Orthorhombic Si2Se3S from first principles

This crystal was built from PbSe2 (I4/mcm) by replacing 25% of the Se by S in an ordered pattern, then replacing Pb by Si.

Our DFT code relaxed the cell in PBEsol, with our DFT code's soft PAW datasets, plane waves to 420 eV, Gaussian smearing of 0.1 eV. A copy was also relaxed with the hybrid HSE06 (our DFT code), the machine-learned potential PET-OMAD-S and r2SCAN (our DFT code).

Computing times, on virtual CPUs of a shared AMD EPYC server
Method | k-points | One run
PBEsol (our DFT code) | 8×8×8 | 35 s on 1 CPU
r2SCAN (our DFT code) | 8×8×8 | 51 s on 1 CPU
HSE06 (our DFT code) | 8×8×8 | 74 s on 8 CPUs
HISS (our DFT code) | 8×8×8 | 62 s on 8 CPUs
RPA@r2SCAN (VASP) | n/a | not given
PET-OMAD-S | n/a | under 1 s on 1 CPU
One run is the wall time to compute the 6-atom cell from scratch, at fixed geometry with those k-points, plus any analysis of its bands, orbitals and charges, which differs between methods. The RPA's time for a cell covers about twenty starts of its program, on the primitive cell and several k-meshes, which count as one run.

A machine-learned potential finds that this structure, once disturbed, distorts and gains at least 315 meV per atom. The formation energy's elemental references include the S8 molecule. HSE06 tends to make a metal's bands too wide and its moments too large, so a GGA is often nearer to measurement. The density of states is a broadened average over interpolated bands, and can be 20% or more from the value at the Fermi level itself.

data_Si2Se3S
_symmetry_space_group_name_H-M 'Fmm2'
_symmetry_Int_Tables_number 42
_cell_length_a 6.389
_cell_length_b 8.288
_cell_length_c 8.878
_cell_angle_alpha 90
_cell_angle_beta 90
_cell_angle_gamma 90
loop_
_atom_site_label
_atom_site_fract_x
_atom_site_fract_y
_atom_site_fract_z
S1 0 0 0.8421
Se1 0 0 0.1044
Se2 0 0.1553 0.4859
Si1 0.25 0.25 0.2909

Formation energy (eV/atom): PBEsol gives 0.127, HSE06 gives 0.271, PET-OMAD-S gives 0.108, r2SCAN gives 0.248
Volume per atom (Å³): PBEsol gives 19.59, HSE06 gives 21.19, PET-OMAD-S gives 19.04, r2SCAN gives 22.80
Density of states at E_F (states/eV per atom): PBEsol gives 0.33, HSE06 gives 0.11, r2SCAN gives 0.33
Highest phonon at Γ (cm⁻¹): PBEsol gives 270, PET-OMAD-S gives 274, r2SCAN gives 340

It has no band gap in PBEsol. It has none in HSE06 or HISS either.

At 0 K, PBEsol finds it unstable, with imaginary vibration at the zone centre (down to 177i cm⁻¹). In PBEsol it is unstable against its elements. The RPA's numerical error is about 5 meV per atom in a crystal with a clear gap and 15 in one without, or at times three times that, so it doesn't resolve smaller differences. In RPA@r2SCAN (VASP), at the PBEsol geometry and so with some strain energy, this crystal's formation energy from the elements is 0.208 eV/atom.